Relaxed structures: HfZr3CN3

In HfZr3CN3, one Zr atom in 12 (next to 6 N) was replaced by W or Pb. All runs used one cell of 32 atoms, in which the atoms and the lattice relaxed.

HfZr3CN3 (P4mm), relaxed in PBEsol:
{"group": "P4mm", "cell": {"a": 3.23, "c": 9.15}, "sites": [["C", "1b", 0.5, 0.5, 0.4977], ["Hf", "1b", 0.5, 0.5, 0.2521], ["N", "1a", 0, 0, 0.2477], ["N", "1a", 0, 0, 0.7512], ["N", "1b", 0.5, 0.5, 0.0032], ["Zr", "1a", 0, 0, 0.5006], ["Zr", "1a", 0, 0, 0.999], ["Zr", "1b", 0.5, 0.5, 0.7485]]}

HfZr3CN3 (P4mm), relaxed in r2SCAN+SOC:
{"group": "P4mm", "cell": {"a": 3.253, "c": 9.213}, "sites": [["C", "1a", 0, 0, 0.497], ["Hf", "1a", 0, 0, 0.2533], ["N", "1a", 0, 0, 0.0039], ["N", "1b", 0.5, 0.5, 0.2469], ["N", "1b", 0.5, 0.5, 0.7519], ["Zr", "1a", 0, 0, 0.7473], ["Zr", "1b", 0.5, 0.5, 0.5007], ["Zr", "1b", 0.5, 0.5, 0.9989]]}

W substituting for Zr (next to 6 N) in HfZr3CN3 (P4mm), 1 in 12, relaxed in r2SCAN:
{"group": "I4mm", "cell": {"a": 6.484, "c": 18.342}, "sites": [["C", "8c", 0.2498, 0.2498, 0.5014], ["Hf", "8c", 0.2467, 0.2467, 0.1246], ["N", "2a", 0, 0, 0.1268], ["N", "2a", 0, 0, 0.3752], ["N", "2a", 0, 0, 0.6263], ["N", "2a", 0, 0, 0.8742], ["N", "4b", 0, 0.5, 0.1274], ["N", "4b", 0, 0.5, 0.373], ["N", "8c", 0.248, 0.248, 0.748], ["W", "2a", 0, 0, 0.2514], ["Zr", "2a", 0, 0, 0.5002], ["Zr", "2a", 0, 0, 0.7508], ["Zr", "2a", 0, 0, 0.9988], ["Zr", "4b", 0, 0.5, 0.2507], ["Zr", "4b", 0, 0.5, 0.4996], ["Zr", "8c", 0.2472, 0.2472, 0.3748]]}

W substituting for Zr (next to 6 N) in HfZr3CN3 (P4mm), 1 in 12, relaxed in PBEsol:
{"group": "I4mm", "cell": {"a": 6.436, "c": 18.218}, "sites": [["C", "8c", 0.2499, 0.2499, 0.5011], ["Hf", "8c", 0.2478, 0.2478, 0.1249], ["N", "2a", 0, 0, 0.1275], ["N", "2a", 0, 0, 0.3742], ["N", "2a", 0, 0, 0.6258], ["N", "2a", 0, 0, 0.8749], ["N", "4b", 0, 0.5, 0.1268], ["N", "4b", 0, 0.5, 0.3735], ["N", "8c", 0.2494, 0.2494, 0.2484], ["W", "2a", 0, 0, 0.2514], ["Zr", "2a", 0, 0, 0.4997], ["Zr", "2a", 0, 0, 0.7507], ["Zr", "2a", 0, 0, 0.9993], ["Zr", "4b", 0, 0.5, 0.2505], ["Zr", "4b", 0, 0.5, 0.4998], ["Zr", "8c", 0.2481, 0.2481, 0.3745]]}

W substituting for Zr (next to 6 N) in HfZr3CN3 (P4mm), 1 in 12, relaxed in r2SCAN+SOC:
{"group": "I4mm", "cell": {"a": 6.484, "c": 18.339}, "sites": [["C", "8c", 0.2498, 0.2498, 0.5014], ["Hf", "8c", 0.2468, 0.2468, 0.1245], ["N", "2a", 0, 0, 0.1267], ["N", "2a", 0, 0, 0.3752], ["N", "2a", 0, 0, 0.6264], ["N", "2a", 0, 0, 0.8742], ["N", "4b", 0, 0.5, 0.1274], ["N", "4b", 0, 0.5, 0.373], ["N", "8c", 0.248, 0.248, 0.748], ["W", "2a", 0, 0, 0.2513], ["Zr", "2a", 0, 0, 0.5002], ["Zr", "2a", 0, 0, 0.7508], ["Zr", "2a", 0, 0, 0.9989], ["Zr", "4b", 0, 0.5, 0.2508], ["Zr", "4b", 0, 0.5, 0.4995], ["Zr", "8c", 0.2474, 0.2474, 0.3748]]}

Pb substituting for Zr (next to 6 N) in HfZr3CN3 (P4mm), 1 in 12, relaxed in r2SCAN:
{"group": "I4mm", "cell": {"a": 6.567, "c": 18.595}, "sites": [["C", "8c", 0.2497, 0.2497, 0.5017], ["Hf", "8c", 0.2493, 0.2493, 0.1217], ["N", "2a", 0, 0, 0.1203], ["N", "2a", 0, 0, 0.384], ["N", "2a", 0, 0, 0.6274], ["N", "2a", 0, 0, 0.8723], ["N", "4b", 0, 0.5, 0.1273], ["N", "4b", 0, 0.5, 0.373], ["N", "8c", 0.235, 0.235, 0.7463], ["Pb", "2a", 0, 0, 0.2529], ["Zr", "2a", 0, 0, 0.5022], ["Zr", "2a", 0, 0, 0.751], ["Zr", "2a", 0, 0, 0.9975], ["Zr", "4b", 0, 0.5, 0.2503], ["Zr", "4b", 0, 0.5, 0.4992], ["Zr", "8c", 0.249, 0.249, 0.8786]]}

Pb substituting for Zr (next to 6 N) in HfZr3CN3 (P4mm), 1 in 12, relaxed in PBEsol:
{"group": "I4mm", "cell": {"a": 6.518, "c": 18.45}, "sites": [["C", "8c", 0.2498, 0.2498, 0.5013], ["Hf", "8c", 0.2498, 0.2498, 0.1225], ["N", "2a", 0, 0, 0.12], ["N", "2a", 0, 0, 0.3837], ["N", "2a", 0, 0, 0.6272], ["N", "2a", 0, 0, 0.8729], ["N", "4b", 0, 0.5, 0.1264], ["N", "4b", 0, 0.5, 0.3739], ["N", "8c", 0.2357, 0.2357, 0.747], ["Pb", "2a", 0, 0, 0.2526], ["Zr", "2a", 0, 0, 0.5024], ["Zr", "2a", 0, 0, 0.7511], ["Zr", "2a", 0, 0, 0.9973], ["Zr", "4b", 0, 0.5, 0.2501], ["Zr", "4b", 0, 0.5, 0.4994], ["Zr", "8c", 0.2488, 0.2488, 0.8775]]}

Pb substituting for Zr (next to 6 N) in HfZr3CN3 (P4mm), 1 in 12, relaxed in r2SCAN+SOC:
{"group": "I4mm", "cell": {"a": 6.565, "c": 18.59}, "sites": [["C", "8c", 0.2496, 0.2496, 0.5018], ["Hf", "8c", 0.2492, 0.2492, 0.1217], ["N", "2a", 0, 0, 0.1204], ["N", "2a", 0, 0, 0.3842], ["N", "2a", 0, 0, 0.6273], ["N", "2a", 0, 0, 0.8722], ["N", "4b", 0, 0.5, 0.1274], ["N", "4b", 0, 0.5, 0.3729], ["N", "8c", 0.2349, 0.2349, 0.746], ["Pb", "2a", 0, 0, 0.2534], ["Zr", "2a", 0, 0, 0.5022], ["Zr", "2a", 0, 0, 0.7511], ["Zr", "2a", 0, 0, 0.9974], ["Zr", "4b", 0, 0.5, 0.2503], ["Zr", "4b", 0, 0.5, 0.4991], ["Zr", "8c", 0.2489, 0.2489, 0.8786]]}
